Crystal record: Cs2InP (Amm2)

The starting structure is a calculated one from the Alexandria database (agm005656037).

Method
The geometry is from HSE06 (VASP, 450 eV cutoff) under symmetry constraints. Single-point runs followed with RPA@r2SCAN (VASP). Values from r2SCAN (VASP) follow a separate relaxation.

Computing times, on virtual CPUs of a shared Intel Xeon server
Method | k-points | One run
HSE06 (VASP) | 5×4×4 | 5.6 min on 12 CPUs
r2SCAN (VASP) | 7×6×6 | 3.8 min on 1 CPU
revTPSS (VASP) | 7×6×6 | 2.3 min on 2 CPUs
SCAN+rVV10 (VASP) | 7×6×6 | 3.4 min on 2 CPUs
RPA@r2SCAN (VASP) | n/a | 65 min on 16 CPUs
One run is the wall time to compute the 4-atom cell from scratch, at fixed geometry with those k-points, plus any analysis of its bands, orbitals and charges, which differs between methods. Semilocal runs correct the energies, forces and stresses of HSE06 (VASP) for a coarse k-mesh, and a single run's time leaves them out. The RPA's time for a cell covers about twenty starts of its program, on the primitive cell and several k-meshes, which count as one run.

The formation energy's elemental references include orthorhombic P. The RPA's numerical error is about 5 meV per atom in a crystal with a clear gap and 15 in one without, or at times three times that, so it doesn't resolve smaller differences.

Structure
The crystal is orthorhombic (Amm2). Its primitive cell in POSCAR format:
Cs2InP
1.0
4.2124 0 0
0 2.8795 6.9964
0 -2.8795 6.9964
P In Cs
1 1 2
Direct
0.5 0.4235 0.4235
0 0.3124 0.3124
0 0.0002 0.0002
0.5 0.6923 0.6923

Properties
Property | HSE06 | r2SCAN | RPA@r2SCAN
Band gap (eV) | 0.71 | 0.40 | n/a
Formation energy (eV/atom) | −0.280 | −0.393 | −0.360
Volume per atom (Å³) | 42.43 | 42.10 | n/a
Harmonic-mean electron mass (m_e) | n/a | 0.840 | n/a
Harmonic-mean hole mass (m_e) | n/a | 1.58 | n/a

In HSE06 the gap is nearly direct. PBEsol+D3(BJ) in the program GPAW disagrees on the volume per atom, giving 37.31 Å³. The hybrid PBE0-1/3 in the program VASP has no result, as it failed a test of convergence.

Stability
At 0 K, PBEsol in the program Quantum ESPRESSO finds almost no stiffness against one strain.